Crystal record: LiSr2Fe3O6 (Fmmm)

The starting structure is that of LiBa2Cu3O6 (Fmmm), with Cu replaced by Fe, and Ba replaced by Sr.

Method
VASP relaxed the atoms and the lattice in PBE+U, with PBE PAW potentials (Li_sv, O, Fe_pv, Sr_sv), a 520 eV cutoff, Gaussian smearing of 0.05 eV, U = 5.3 eV on Fe d and 4×4×4 k-points along the computed cell's own vectors. r2SCAN was run once at that geometry, with no U, from the same starting spins. The spins are collinear and spin–orbit coupling is left out, so no moment has an orbital part. An atom's moment is the part within a sphere round it, so the atoms' moments needn't add up to the cell's. In a test, such moments on V to Ni lay typically 0.2 to 0.4 μB from measured ordered moments. In a test, a search of spin orders like the one below ended with antiparallel spins for three in four known antiferromagnets, and with parallel ones for seven in eight ferromagnets.

Computing times, on virtual CPUs of a shared Intel Xeon server
Method | k-points | Work | Runs | Total CPU time
PBE+U (VASP) | 4×4×4 | 1 cell of 24 atoms, relaxed | 11 | 26 h
r2SCAN (VASP) | 4×4×4 | 1 cell of 24 atoms, fixed geometry | 1 | 1.7 h
A total includes any relaxation, mostly from another method's geometry, and further runs for band edges, spin states, other properties or references, whose cells and meshes can differ.

A machine-learned potential finds that the relaxed structure, once disturbed, distorts and gains about 18 meV per atom or more. In a metal, r2SCAN tends to overstate moments. The PBE+U formation energy is against the pure elements, each relaxed by the same method but with no U on Fe. It includes the fitted corrections of Wang et al. (2021) that the Materials Project uses: −0.687 eV for each O and −2.256 eV for each Fe. In a test on known compounds, such values lay typically 0.05 eV per atom from measured enthalpies, and over 0.18 in one case of ten. It doesn't show whether the crystal is stable against other compounds.

Structure
The crystal is orthorhombic (Fmmm). Its 24-atom cell in extended XYZ format, in Å:
24
Lattice="0 5.7085 6.9623 4.1975 0 6.9623 4.1975 5.7085 0" pbc="T T T"
Li 4.197 5.708 9.285
Li 4.197 5.708 4.64
O 2.648 7.031 8.436
O 2.648 4.386 5.488
O 2.648 4.386 8.436
O 2.648 7.031 5.488
O 5.747 4.386 5.488
O 5.747 7.031 8.436
O 4.197 7.059 11.41
O 4.197 4.358 2.515
O 5.747 7.031 5.488
O 5.747 4.386 8.436
O 4.197 4.358 11.41
O 4.197 7.059 2.515
Fe 1.341 5.708 9.047
Fe 1.341 5.708 4.878
Fe 7.054 5.708 4.878
Fe 7.054 5.708 9.047
Fe 2.801 5.708 6.962
Fe 5.594 5.708 6.962
Sr 6.296 8.563 10.443
Sr 2.099 2.854 3.481
Sr 4.197 2.752 6.962
Sr 4.197 8.665 6.962

Spin moments in μB, in the same order of atoms:
PBE+U: 0.00 0.00 −0.04 −0.04 −0.04 −0.04 0.04 0.04 0.00 0.00 0.04 0.04 0.00 0.00 3.46 3.46 −3.45 −3.45 −3.62 3.62 0.00 0.00 0.00 0.00
r2SCAN: 0.00 0.00 −0.02 −0.02 −0.02 −0.02 0.02 0.02 0.00 0.00 0.02 0.02 0.00 0.00 3.17 3.17 −3.17 −3.17 −3.39 3.39 0.00 0.00 0.00 0.00

Results
Net spin moment of the 24-atom cell: PBE+U gives 0.01 μB, r2SCAN gives 0.00 μB
Formation energy: PBE+U gives −2.015 eV/atom
Volume: PBE+U gives 13.90 Å³ per atom

In PBE+U the state given has antiparallel spins that cancel, and no gap or one of under 0.1 eV. Its spins started with sizes of 5 μB on Fe. The crystal was first relaxed from a start with parallel spins, and two other patterns of signs were then tried at that geometry. The lower lay 32 meV per atom of Fe below the first state, so it was relaxed in its turn and is the one given. The first had parallel spins, with a net moment of 22.00 μB for this cell. An order that wasn't tried may lie lower. The relaxation kept the symmetry of the atoms and their starting spins. Any distortions of under 0.02 Å were then averaged out.